Crystal record: Co3Te4 (Fd-3m)

This crystal was modelled from Co3S4 (Fd-3m) by replacing S by Te.

Method
PBE: plane-wave DFT (VASP), gave the structure
MACE-MPA-0: machine-learned potential, relaxed for itself
r2SCAN: meta-GGA DFT (VASP), at the PBE geometry

Computing times, on virtual CPUs of a shared server
Method | k-points | One run
PBE (VASP) | 6×6×6 | 4.3 min on 4 CPUs
r2SCAN (VASP) | 6×6×6 | 19 min on 4 CPUs
MACE-MPA-0 | n/a | under 1 s on 1 CPU
One run is the wall time to compute the 14-atom cell from scratch, at fixed geometry with those k-points, plus any analysis of its bands, orbitals and charges, which differs between methods.

The density of states is a broadened average over interpolated bands, and can be 20% or more from the value at the Fermi level itself. The spins were started parallel, and another order may lie lower.

Structure
The crystal is cubic (Fd-3m). Its primitive cell in fractional coordinates:
a, b, c = 7.469, 7.469, 7.469 Å; α, β, γ = 60°, 60°, 60°
Te 0.3675 0.3675 0.3675
Te 0.3524 0.8825 0.8825
Te 0.8825 0.8825 0.3524
Te 0.8825 0.3524 0.8825
Te 0.3675 0.3675 0.8976
Te 0.3675 0.8976 0.3675
Te 0.8825 0.8825 0.8825
Te 0.8976 0.3675 0.3675
Co 0.125 0.125 0.625
Co 0.125 0.625 0.125
Co 0.625 0.125 0.125
Co 0.125 0.125 0.125
Co 0.75 0.75 0.75
Co 0.5 0.5 0.5

Properties
Property | PBE | MACE-MPA-0 | r2SCAN
Formation energy (eV/atom) | −0.132 | −0.164 | n/a
Spin moment per atom (μB) | 0.06 | n/a | 0.14
Volume per atom (Å³) | 21.04 | 21.07 | n/a
Bulk modulus (GPa) | n/a | 90 | n/a
Density of states within 0.4 eV of E_F (states/eV per atom) | 0.66 | n/a | 0.60

It has no band gap in PBE, and the states at the Fermi level are mainly Co d. With 7×7×7 k-points in place of 6×6×6, PBE converged to another spin state.

Stability
At 0 K, MACE-MPA-0 finds no imaginary vibration at the zone centre.